Sr4FeV2O10 (I4/mmm)

The starting structure is that of Sr4V3O10 (I4/mmm), with the V on one of its sites replaced by Fe.

VASP relaxed the atoms and the lattice in PBE+U, with PBE PAW potentials (O, V_pv, Fe_pv, Sr_sv), a 520 eV cutoff, Gaussian smearing of 0.05 eV, U = 3.25 eV on V d, U = 5.3 eV on Fe d and 6×6×6 k-points along the computed cell's own vectors. r2SCAN was run once at that geometry, with no U, from the same starting spins. The spins are collinear and spin–orbit coupling is left out, so no moment has an orbital part. An atom's moment is the part within a sphere round it, so the atoms' moments needn't add up to the cell's. In a test, such moments on V to Ni lay typically 0.2 to 0.4 μB from measured ordered moments. In a test, a search of spin orders like the one below ended with antiparallel spins for three in four known antiferromagnets, and with parallel ones for seven in eight ferromagnets.

Computing times, on virtual CPUs of a shared server
Method | k-points | Work | Runs | Total CPU time
PBE+U (VASP) | 6×6×6 | 1 cell of 17 atoms, relaxed | 5 | 3.9 h
r2SCAN (VASP) | 6×6×6 | 1 cell of 17 atoms, fixed geometry | 1 | 65 min
A total includes any relaxation, mostly from another method's geometry, and further runs for band edges, spin states, other properties or references, whose cells and meshes can differ.

In a metal, r2SCAN tends to overstate moments. The PBE+U formation energy is against the pure elements, each relaxed by the same method but with no U on V or Fe. It includes the fitted corrections of Wang et al. (2021) that the Materials Project uses: −0.687 eV for each O, −1.700 eV for each V and −2.256 eV for each Fe. In a test on known compounds, such values lay typically 0.05 eV per atom from measured enthalpies, and over 0.18 in one case of ten. It doesn't show whether the crystal is stable against other compounds.

The crystal is tetragonal (I4/mmm). Its 17-atom cell in fractional coordinates:
a, b, c = 3.927, 3.927, 14.363 Å; α, β, γ = 97.86°, 82.14°, 90°
O 0.7912 0.2088 0.4176
O 0.2088 0.7912 0.5824
O 0.3592 0.1408 0.2816
O 0.8592 0.6408 0.2816
O 0.6408 0.8592 0.7184
O 0.1408 0.3592 0.7184
O 0.9256 0.0744 0.1488
O 0 0.5 0
O 0.0744 0.9256 0.8512
O 0.5 0 0
V 0.8601 0.1399 0.2797
V 0.1399 0.8601 0.7203
Fe 0 0 0
Sr 0.7017 0.2983 0.5966
Sr 0.2983 0.7017 0.4034
Sr 0.5662 0.4338 0.8677
Sr 0.4338 0.5662 0.1323

Spin moments in μB, in the same order of atoms:
PBE+U: −0.02 −0.02 −0.02 −0.02 −0.02 −0.02 0.02 0.15 0.02 0.15 0.69 0.69 4.24 0.00 0.00 0.00 0.00
r2SCAN: −0.02 −0.02 0.01 0.01 0.01 0.01 0.04 0.19 0.04 0.19 0.61 0.61 3.94 0.00 0.00 0.00 0.00

Property | Method and value
Net spin moment of the 17-atom cell | PBE+U gives 6.00 μB, r2SCAN gives 5.81 μB
Formation energy | PBE+U gives −2.789 eV/atom
Volume | PBE+U gives 12.78 Å³ per atom

In PBE+U the state given has parallel spins, and no gap or one of under 0.1 eV. Its spins started with sizes of 3 μB on V and 5 μB on Fe. The crystal was first relaxed from a start with parallel spins, and two other patterns of signs were then tried at that geometry. The first state is the one given. The nearest other had antiparallel spins that don't cancel, with a net moment of 4.83 μB for this cell, and lay 3 meV per atom of Fe or V above it. So small a difference leaves the true order open. The relaxation kept the symmetry of the atoms and their starting spins. Any distortions of under 0.02 Å were then averaged out.